Ga4GeO4 (I-4)

Ga4GeO4 was modelled from B4CO4 (I-4) by replacing B by Ga, then replacing C by Ge.

We optimised the atoms and lattice with plane-wave r2SCAN in our DFT code, keeping the symmetry. We then ran the hybrid HSE06 (VASP) and the hybrid DD-PBE0+SOC (our DFT code) on the result. For comparison we relaxed it with PBEsol (our DFT code).

Computing times, on virtual CPUs of a shared AMD EPYC server
Method | k-points | One run
r2SCAN (our DFT code) | 6×6×6 | 62 s on 1 CPU
PBEsol (our DFT code) | 6×6×6 | 46 s on 1 CPU
r2SCAN+D3(BJ)-ATM (our DFT code) | 6×6×6 | 2.6 min on 2 CPUs
SCAN+rVV10 (VASP) | 6×6×6 | not given
HSE06 (VASP) | 3×3×3 | not given
DD-PBE0+SOC (our DFT code) | 3×3×3 | 2.7 min on 2 CPUs
One run is the wall time to compute the 9-atom cell from scratch, at fixed geometry with those k-points, plus any analysis of its bands, orbitals and charges, which differs between methods. One run of DD-PBE0+SOC (our DFT code) leaves out the run for its permittivity.

DD-PBE0 is a dielectric-dependent global hybrid on PBE, whose share of exact exchange is 1/ε∞. By the cell's electronic permittivity in r2SCAN, 1/ε∞ is 18.0%.

Property | Method and value
Band gap (eV) | r2SCAN gives 1.13, HSE06 gives 1.73, PBEsol gives 0.61, DD-PBE0+SOC gives 1.87
Formation energy (eV/atom) | r2SCAN gives −1.337, PBEsol gives −1.243
Volume per atom (Å³) | r2SCAN gives 15.60, PBEsol gives 15.69
Mean static permittivity | r2SCAN gives 10.0
Bulk modulus (GPa) | PBEsol gives 77
Harmonic-mean electron mass (m_e) | r2SCAN gives 0.164, PBEsol gives 0.126
Harmonic-mean hole mass (m_e) | r2SCAN gives 2.26, PBEsol gives 2.15

In r2SCAN the gap is indirect; the valence edge is mainly Ge p and O p. The tight-binding model GFN1-xTB has no result, as it failed a test of convergence.

At 0 K, r2SCAN finds no imaginary vibration at the zone centre.

The crystal is tetragonal (I-4). Its primitive cell in POSCAR format:
Ga4GeO4
1.0
-5.258 -2.5397 0
5.258 -2.5397 0
0 2.5397 5.258
Ga Ge O
4 1 4
Direct
0.8342 0.9132 0.3318
0.4976 0.1658 0.0791
0.5815 0.5024 0.6682
0.0868 0.4185 0.9209
0 0 0
0.6827 0.2973 0.8373
0.1547 0.3173 0.6147
0.46 0.8453 0.1627
0.7027 0.54 0.3853

Ga has 1 Ge at 2.33 and 3 O at 1.91 to 1.97 Å.